Relaxed structures: GaVC2

In GaVC2, every V atom was replaced by Nb or Ta. Each began in the structure of GaVC2, and the atoms and the lattice relaxed within its symmetry.

GaVC2 (P63mc), relaxed in PBEsol (VASP) (doubtful):
{"group": "P6_3mc", "cell": {"a": 3.26, "c": 10.354}, "sites": [["C", "2a", 0, 0, 0.4907], ["C", "2b", "1/3", "2/3", 0.258], ["Ga", "2a", 0, 0, 0.1937], ["V", "2b", "1/3", "2/3", 0.4336]]}

GaNbC2 (P63mc), relaxed in PBEsol (VASP):
{"group": "P6_3mc", "cell": {"a": 3.385, "c": 10.744}, "sites": [["C", "2a", 0, 0, 0.4975], ["C", "2b", "1/3", "2/3", 0.2498], ["Ga", "2a", 0, 0, 0.1957], ["Nb", "2b", "1/3", "2/3", 0.4329]]}

GaTaC2 (P63mc), relaxed in PBEsol (VASP):
{"group": "P6_3mc", "cell": {"a": 3.39, "c": 10.759}, "sites": [["C", "2a", 0, 0, 0.4969], ["C", "2b", "1/3", "2/3", 0.2498], ["Ga", "2a", 0, 0, 0.196], ["Ta", "2b", "1/3", "2/3", 0.4334]]}

GaTaC2 (P63mc), held on the lattice of GaVC2, relaxed in PBEsol (VASP) (doubtful):
{"group": "P6_3mc", "cell": {"a": 3.26, "c": 10.354}, "sites": [["C", "2a", 0, 0, 0.0019], ["C", "2b", "1/3", "2/3", 0.2459], ["Ga", "2a", 0, 0, 0.1955], ["Ta", "2b", "1/3", "2/3", 0.4326]]}
